Relaxed structures: BiNbO4

In BiNbO4, one Bi atom in 4 (6-fold site) was replaced by Be or Gd. All runs used one cell of 24 atoms, in which the atoms and the lattice relaxed.

Be substituting for Bi (6-fold site) in BiNbO4 (P-1), 1 in 4, spin-polarized, relaxed in PBEsol:
24
Lattice="5.3529 -0.2358 0.1161 0.049 7.6053 -0.1677 0.103 1.5539 7.703" pbc="T T T"
O 4.412 2.503 0.42
O 3.07 6.261 0.805
Nb 1.352 5.282 1.253
O 0.648 7.169 1.407
O 2.332 3.722 1.604
Be 1.17 0.956 1.974
O 5.021 4.5 2.229
O 2.64 1.229 2.416
Nb 3.929 2.897 2.421
O 5.336 1.566 2.718
Bi 4.042 7.058 2.691
O 2.052 5.751 3.3
O 3.527 3.169 4.234
O 0.154 7.232 4.661
Bi 1.505 2.049 4.893
Nb 1.563 5.952 5.069
O 2.69 7.779 5.155
O 0.511 4.418 5.341
O 3.252 5.394 5.987
O 5.045 1.81 6.368
Nb 4.097 3.594 6.434
Bi 4.273 7.458 6.592
O 2.492 2.722 6.698
O 0.948 6.609 7.149

Gd substituting for Bi (6-fold site) in BiNbO4 (P-1), 1 in 4, spin-polarized, relaxed in PBEsol:
24
Lattice="5.4503 -0.2335 0.0263 0.0544 7.6183 -0.1473 -0.0218 1.5774 7.6048" pbc="T T T"
O 4.631 2.424 0.382
Gd 1.121 1.381 0.808
O 2.904 6.372 0.893
O 0.272 7.01 1.187
Nb 1.36 5.316 1.291
O 2.255 3.543 1.526
O 5.087 4.404 2.182
O 2.694 1.201 2.44
Nb 3.937 2.922 2.401
O 5.264 1.533 2.765
Bi 4.039 7.1 2.765
O 1.975 5.732 3.283
O 3.528 3.188 4.216
Bi 1.431 1.873 4.666
O 0.234 7.431 4.713
Nb 1.531 6.018 5.081
O 2.774 7.785 5.056
O 0.391 4.54 5.309
O 3.225 5.378 5.915
Nb 4.097 3.654 6.208
O 5.218 1.946 6.356
O 2.52 2.693 6.627
Bi 4.33 7.584 6.637
O 0.974 6.516 7.099
